Relaxed structures: PbCd5Se6

In PbCd5Se6, every Se atom was replaced by S or Te. Each began in the structure of PbCd5Se6, and the atoms and the lattice relaxed within its symmetry.

PbCd5Se6 (R3), relaxed in AM05 (VASP):
{"group": "R3", "cell": {"a": 7.667, "c": 21.289}, "sites": [["Cd", "3a", 0, 0, 0.3349], ["Cd", "3a", 0, 0, 0.9937], ["Cd", "9b", 0.0041, 0.6751, 0.1672], ["Pb", "3a", 0, 0, 0.6729], ["Se", "3a", 0, 0, 0.2101], ["Se", "3a", 0, 0, 0.5368], ["Se", "3a", 0, 0, 0.8686], ["Se", "9b", 0.0045, 0.6357, 0.7099]]}

PbCd5Se6 (R3), relaxed in optPBE-vdW (VASP):
{"group": "R3", "cell": {"a": 7.795, "c": 21.713}, "sites": [["Cd", "3a", 0, 0, 0.3352], ["Cd", "3a", 0, 0, 0.9924], ["Cd", "9b", 0.0043, 0.6613, 0.8337], ["Pb", "3a", 0, 0, 0.6736], ["Se", "3a", 0, 0, 0.2106], ["Se", "3a", 0, 0, 0.5379], ["Se", "3a", 0, 0, 0.8678], ["Se", "9b", 0.0054, 0.636, 0.7099]]}

PbCd5Se6 (R3), relaxed in LDA (CP2K):
{"group": "R3", "cell": {"a": 7.567, "c": 20.965}, "sites": [["Cd", "3a", 0, 0, 0.334], ["Cd", "3a", 0, 0, 0.9927], ["Cd", "9b", 0.0027, 0.661, 0.8339], ["Pb", "3a", 0, 0, 0.675], ["Se", "3a", 0, 0, 0.2093], ["Se", "3a", 0, 0, 0.5394], ["Se", "3a", 0, 0, 0.8675], ["Se", "9b", 0.0045, 0.6353, 0.7096]]}

PbCd5S6 (R3), relaxed in r2SCAN (our DFT code):
{"group": "R3", "cell": {"a": 7.419, "c": 20.195}, "sites": [["Cd", "3a", 0, 0, 0.3338], ["Cd", "3a", 0, 0, 0.9922], ["Cd", "9b", 0.0017, 0.6584, 0.8343], ["Pb", "3a", 0, 0, 0.6792], ["S", "3a", 0, 0, 0.2081], ["S", "3a", 0, 0, 0.5406], ["S", "3a", 0, 0, 0.8651], ["S", "9b", 0.0042, 0.6285, 0.7088]]}

PbCd5S6 (R3), relaxed in AM05 (VASP):
{"group": "R3", "cell": {"a": 7.363, "c": 20.278}, "sites": [["Cd", "3a", 0, 0, 0.0067], ["Cd", "3a", 0, 0, 0.6655], ["Cd", "9b", 0.009, 0.6723, 0.4994], ["Pb", "3a", 0, 0, 0.3247], ["S", "3a", 0, 0, 0.1326], ["S", "3a", 0, 0, 0.4621], ["S", "3a", 0, 0, 0.7907], ["S", "9b", 0.0389, 0.7012, 0.6238]]}

PbCd5S6 (R3), relaxed in optPBE-vdW (VASP):
{"group": "R3", "cell": {"a": 7.48, "c": 20.653}, "sites": [["Cd", "3a", 0, 0, 0.3345], ["Cd", "3a", 0, 0, 0.9924], ["Cd", "9b", 0.0032, 0.6599, 0.8339], ["Pb", "3a", 0, 0, 0.6759], ["S", "3a", 0, 0, 0.2096], ["S", "3a", 0, 0, 0.539], ["S", "3a", 0, 0, 0.8667], ["S", "9b", 0.0048, 0.6323, 0.7096]]}

PbCd5Te6 (R3), relaxed in r2SCAN (our DFT code):
{"group": "R3", "cell": {"a": 8.231, "c": 22.76}, "sites": [["Cd", "3a", 0, 0, 0.3338], ["Cd", "3a", 0, 0, 0.9927], ["Cd", "9b", 0.0028, 0.661, 0.8338], ["Pb", "3a", 0, 0, 0.6755], ["Te", "3a", 0, 0, 0.2093], ["Te", "3a", 0, 0, 0.5393], ["Te", "3a", 0, 0, 0.8676], ["Te", "9b", 0.0041, 0.6333, 0.7095]]}

PbCd5Te6 (R3), relaxed in AM05 (VASP):
{"group": "R3", "cell": {"a": 8.16, "c": 22.817}, "sites": [["Cd", "3a", 0, 0, 0.006], ["Cd", "3a", 0, 0, 0.6652], ["Cd", "9b", 0.0076, 0.6693, 0.4996], ["Pb", "3a", 0, 0, 0.3286], ["Te", "3a", 0, 0, 0.1303], ["Te", "3a", 0, 0, 0.464], ["Te", "3a", 0, 0, 0.7895], ["Te", "9b", 0.0336, 0.6958, 0.6231]]}

PbCd5Te6 (R3), relaxed in optPBE-vdW (VASP):
{"group": "R3", "cell": {"a": 8.299, "c": 23.268}, "sites": [["Cd", "3a", 0, 0, 0.0073], ["Cd", "3a", 0, 0, 0.665], ["Cd", "9b", 0.0088, 0.6708, 0.4998], ["Pb", "3a", 0, 0, 0.3277], ["Te", "3a", 0, 0, 0.1313], ["Te", "3a", 0, 0, 0.4626], ["Te", "3a", 0, 0, 0.7891], ["Te", "9b", 0.0343, 0.6957, 0.6231]]}

PbCd5Te6 (R3), relaxed in LDA (CP2K):
{"group": "R3", "cell": {"a": 8.068, "c": 22.452}, "sites": [["Cd", "3a", 0, 0, 0.334], ["Cd", "3a", 0, 0, 0.9931], ["Cd", "9b", 0.0033, 0.6624, 0.8339], ["Pb", "3a", 0, 0, 0.6737], ["Te", "3a", 0, 0, 0.2097], ["Te", "3a", 0, 0, 0.5386], ["Te", "3a", 0, 0, 0.8684], ["Te", "9b", 0.0043, 0.6371, 0.7098]]}

PbCd5S6 (R3), held on the lattice of PbCd5Se6, relaxed in HSE06 (our DFT code):
{"group": "R3", "cell": {"a": 7.726, "c": 21.282}, "sites": [["Cd", "3a", 0, 0, 0.0024], ["Cd", "3a", 0, 0, 0.664], ["Cd", "9b", 0.0087, 0.6706, 0.5002], ["Pb", "3a", 0, 0, 0.3296], ["S", "3a", 0, 0, 0.1292], ["S", "3a", 0, 0, 0.4648], ["S", "3a", 0, 0, 0.7903], ["S", "9b", 0.0326, 0.6965, 0.6237]]}

PbCd5S6 (R3), held on the lattice of PbCd5Se6, relaxed in PBEsol (our DFT code):
{"group": "R3", "cell": {"a": 7.644, "c": 21.049}, "sites": [["Cd", "3a", 0, 0, 0.0028], ["Cd", "3a", 0, 0, 0.6642], ["Cd", "9b", 0.0084, 0.6702, 0.5], ["Pb", "3a", 0, 0, 0.3294], ["S", "3a", 0, 0, 0.1293], ["S", "3a", 0, 0, 0.4653], ["S", "3a", 0, 0, 0.7902], ["S", "9b", 0.0333, 0.697, 0.6236]]}

PbCd5S6 (R3), held on the lattice of PbCd5Se6, relaxed in r2SCAN (our DFT code):
{"group": "R3", "cell": {"a": 7.724, "c": 21.141}, "sites": [["Cd", "3a", 0, 0, 0.3358], ["Cd", "3a", 0, 0, 0.9971], ["Cd", "9b", 0.0041, 0.6756, 0.1668], ["Pb", "3a", 0, 0, 0.6716], ["S", "3a", 0, 0, 0.2095], ["S", "3a", 0, 0, 0.5357], ["S", "3a", 0, 0, 0.87], ["S", "9b", 0.0029, 0.6352, 0.7094]]}

PbCd5S6 (R3), held on the lattice of PbCd5Se6, relaxed in AM05 (VASP):
{"group": "R3", "cell": {"a": 7.666, "c": 21.293}, "sites": [["Cd", "3a", 0, 0, 0.336], ["Cd", "3a", 0, 0, 0.9977], ["Cd", "9b", 0.0034, 0.6749, 0.1665], ["Pb", "3a", 0, 0, 0.6694], ["S", "3a", 0, 0, 0.2101], ["S", "3a", 0, 0, 0.5344], ["S", "3a", 0, 0, 0.8715], ["S", "9b", 0.0029, 0.6381, 0.71]]}

PbCd5S6 (R3), held on the lattice of PbCd5Se6, relaxed in optPBE-vdW (VASP):
{"group": "R3", "cell": {"a": 7.796, "c": 21.712}, "sites": [["Cd", "3a", 0, 0, 0.3359], ["Cd", "3a", 0, 0, 0.9971], ["Cd", "9b", 0.0035, 0.6751, 0.1665], ["Pb", "3a", 0, 0, 0.6695], ["S", "3a", 0, 0, 0.2102], ["S", "3a", 0, 0, 0.535], ["S", "3a", 0, 0, 0.8713], ["S", "9b", 0.0031, 0.6391, 0.7099]]}
